Relaxed structures: ZnTiO3

Biaxial strain was applied to ZnTiO3 in the (001) plane. Positive strain is tensile. Indices refer to the conventional cell of the ordered crystal (Pna21). The atoms and the rest of the lattice relaxed, so that the only stress is the imposed one.

ZnTiO3 (Pna21), -1.5% biaxial strain in the (001) plane, relaxed in PBE (doubtful):
{"group": "Pna2_1", "cell": {"a": 5.266, "b": 5.011, "c": 7.788}, "sites": [["O", "4a", 0.0554, 0.3695, 0.7356], ["O", "4a", 0.1496, 0.8279, 0.552], ["O", "4a", 0.2369, 0.7955, 0.9153], ["Ti", "4a", 0.008, 0.5058, 0.0187], ["Zn", "4a", 0.0334, 0.0152, 0.2735]]}

ZnTiO3 (Pna21), +1.5% biaxial strain in the (001) plane, relaxed in PBE (doubtful):
{"group": "Pna2_1", "cell": {"a": 5.427, "b": 5.164, "c": 7.592}, "sites": [["O", "4a", 0.0264, 0.3608, 0.7349], ["O", "4a", 0.1486, 0.8163, 0.5519], ["O", "4a", 0.2408, 0.2777, 0.4151], ["Ti", "4a", 0.0155, 0.5037, 0.0147], ["Zn", "4a", 0.0019, 0.0185, 0.2785]]}

ZnTiO3 (Pna21), +3% biaxial strain in the (001) plane, relaxed in PBE (doubtful):
{"group": "Pna2_1", "cell": {"a": 5.507, "b": 5.24, "c": 7.495}, "sites": [["O", "4a", 0.022, 0.3607, 0.7351], ["O", "4a", 0.1444, 0.8148, 0.5509], ["O", "4a", 0.2361, 0.276, 0.416], ["Ti", "4a", 0.0154, 0.5024, 0.012], ["Zn", "4a", 0.006, 0.9834, 0.7811]]}

ZnTiO3 (Pna21), +3% biaxial strain in the (001) plane, other dimensions held, relaxed in PBE (doubtful):
{"group": "Pna2_1", "cell": {"a": 5.507, "b": 5.24, "c": 7.673}, "sites": [["O", "4a", 0.0129, 0.3522, 0.7316], ["O", "4a", 0.1537, 0.805, 0.5539], ["O", "4a", 0.2294, 0.2701, 0.4145], ["Ti", "4a", 0.0163, 0.5053, 0.0169], ["Zn", "4a", 0.0147, 0.9765, 0.7782]]}
